Relaxed structures: Hf2Ge

In Hf2Ge, one Ge atom in 8 was replaced by Zn, Pb or Bi. All runs used one cell of 24 atoms, in which the atoms and the lattice relaxed.

Hf2Ge (I4/mcm), relaxed in HSE12:
{"group": "I4/mcm", "cell": {"a": 6.631, "c": 5.268}, "sites": [["Ge", "4a", 0, 0, 0.25], ["Hf", "8h", 0.1549, 0.3451, 0.5]]}

Zn substituting for Ge in Hf2Ge (I4/mcm), 1 in 8, relaxed in r2SCAN:
{"group": "I422", "cell": {"a": 9.354, "c": 10.549}, "sites": [["Ge", "2a", 0, 0, 0], ["Ge", "4c", 0, 0.5, 0], ["Ge", "4d", 0, 0.5, 0.25], ["Ge", "4e", 0, 0, 0.2551], ["Hf", "16k", 0.094, 0.2491, 0.8752], ["Hf", "16k", 0.0959, 0.2504, 0.3754], ["Zn", "2b", 0, 0, 0.5]]}

Zn substituting for Ge in Hf2Ge (I4/mcm), 1 in 8, relaxed in PBEsol:
{"group": "I422", "cell": {"a": 9.275, "c": 10.49}, "sites": [["Ge", "2a", 0, 0, 0], ["Ge", "4c", 0, 0.5, 0], ["Ge", "4d", 0, 0.5, 0.25], ["Ge", "4e", 0, 0, 0.255], ["Hf", "16k", 0.0939, 0.249, 0.8752], ["Hf", "16k", 0.0957, 0.2503, 0.3754], ["Zn", "2b", 0, 0, 0.5]]}

Zn substituting for Ge in Hf2Ge (I4/mcm), 1 in 8, relaxed in HSE06:
{"group": "I422", "cell": {"a": 9.406, "c": 10.537}, "sites": [["Ge", "2a", 0, 0, 0], ["Ge", "4c", 0, 0.5, 0], ["Ge", "4d", 0, 0.5, 0.25], ["Ge", "4e", 0, 0, 0.2545], ["Hf", "16k", 0.0943, 0.2495, 0.875], ["Hf", "16k", 0.0966, 0.251, 0.3749], ["Zn", "2b", 0, 0, 0.5]]}

Zn substituting for Ge in Hf2Ge (I4/mcm), 1 in 8, relaxed in HSE12:
{"group": "I422", "cell": {"a": 9.408, "c": 10.523}, "sites": [["Ge", "2a", 0, 0, 0], ["Ge", "4c", 0, 0.5, 0], ["Ge", "4d", 0, 0.5, 0.25], ["Ge", "4e", 0, 0, 0.2543], ["Hf", "16k", 0.0944, 0.2496, 0.875], ["Hf", "16k", 0.0968, 0.2511, 0.3748], ["Zn", "2b", 0, 0, 0.5]]}

Pb substituting for Ge in Hf2Ge (I4/mcm), 1 in 8, relaxed in r2SCAN:
{"group": "I422", "cell": {"a": 9.407, "c": 10.675}, "sites": [["Ge", "2a", 0, 0, 0], ["Ge", "4c", 0, 0.5, 0], ["Ge", "4d", 0, 0.5, 0.25], ["Ge", "4e", 0, 0, 0.2436], ["Hf", "16k", 0.0943, 0.2504, 0.8743], ["Hf", "16k", 0.0972, 0.2555, 0.3694], ["Pb", "2b", 0, 0, 0.5]]}

Pb substituting for Ge in Hf2Ge (I4/mcm), 1 in 8, relaxed in PBEsol:
{"group": "I422", "cell": {"a": 9.333, "c": 10.611}, "sites": [["Ge", "2a", 0, 0, 0], ["Ge", "4c", 0, 0.5, 0], ["Ge", "4d", 0, 0.5, 0.25], ["Ge", "4e", 0, 0, 0.2436], ["Hf", "16k", 0.0942, 0.2506, 0.8745], ["Hf", "16k", 0.0973, 0.2556, 0.3694], ["Pb", "2b", 0, 0, 0.5]]}

Pb substituting for Ge in Hf2Ge (I4/mcm), 1 in 8, relaxed in HSE06:
{"group": "I422", "cell": {"a": 9.441, "c": 10.669}, "sites": [["Ge", "2a", 0, 0, 0], ["Ge", "4c", 0, 0.5, 0], ["Ge", "4d", 0, 0.5, 0.25], ["Ge", "4e", 0, 0, 0.2437], ["Hf", "16k", 0.0946, 0.2504, 0.8738], ["Hf", "16k", 0.0972, 0.2552, 0.3692], ["Pb", "2b", 0, 0, 0.5]]}

Pb substituting for Ge in Hf2Ge (I4/mcm), 1 in 8, relaxed in HSE12:
{"group": "I422", "cell": {"a": 9.44, "c": 10.655}, "sites": [["Ge", "2a", 0, 0, 0], ["Ge", "4c", 0, 0.5, 0], ["Ge", "4d", 0, 0.5, 0.25], ["Ge", "4e", 0, 0, 0.2438], ["Hf", "16k", 0.0947, 0.2503, 0.8736], ["Hf", "16k", 0.0971, 0.2551, 0.3692], ["Pb", "2b", 0, 0, 0.5]]}

Bi substituting for Ge in Hf2Ge (I4/mcm), 1 in 8, relaxed in r2SCAN:
{"group": "I422", "cell": {"a": 9.401, "c": 10.7}, "sites": [["Bi", "2b", 0, 0, 0.5], ["Ge", "2a", 0, 0, 0], ["Ge", "4c", 0, 0.5, 0], ["Ge", "4d", 0, 0.5, 0.25], ["Ge", "4e", 0, 0, 0.2413], ["Hf", "16k", 0.0944, 0.251, 0.8739], ["Hf", "16k", 0.0969, 0.2562, 0.3683]]}

Bi substituting for Ge in Hf2Ge (I4/mcm), 1 in 8, relaxed in PBEsol:
{"group": "I422", "cell": {"a": 9.329, "c": 10.635}, "sites": [["Bi", "2b", 0, 0, 0.5], ["Ge", "2a", 0, 0, 0], ["Ge", "4c", 0, 0.5, 0], ["Ge", "4d", 0, 0.5, 0.25], ["Ge", "4e", 0, 0, 0.2414], ["Hf", "16k", 0.0943, 0.2511, 0.8742], ["Hf", "16k", 0.0971, 0.2563, 0.3685]]}

Bi substituting for Ge in Hf2Ge (I4/mcm), 1 in 8, relaxed in HSE06:
{"group": "I422", "cell": {"a": 9.433, "c": 10.698}, "sites": [["Bi", "2b", 0, 0, 0.5], ["Ge", "2a", 0, 0, 0], ["Ge", "4c", 0, 0.5, 0], ["Ge", "4d", 0, 0.5, 0.25], ["Ge", "4e", 0, 0, 0.2414], ["Hf", "16k", 0.0947, 0.2509, 0.873], ["Hf", "16k", 0.0969, 0.2558, 0.3678]]}

Bi substituting for Ge in Hf2Ge (I4/mcm), 1 in 8, relaxed in HSE12:
{"group": "I422", "cell": {"a": 9.431, "c": 10.685}, "sites": [["Bi", "2b", 0, 0, 0.5], ["Ge", "2a", 0, 0, 0], ["Ge", "4c", 0, 0.5, 0], ["Ge", "4d", 0, 0.5, 0.25], ["Ge", "4e", 0, 0, 0.2414], ["Hf", "16k", 0.0948, 0.2509, 0.8727], ["Hf", "16k", 0.0968, 0.2556, 0.3676]]}
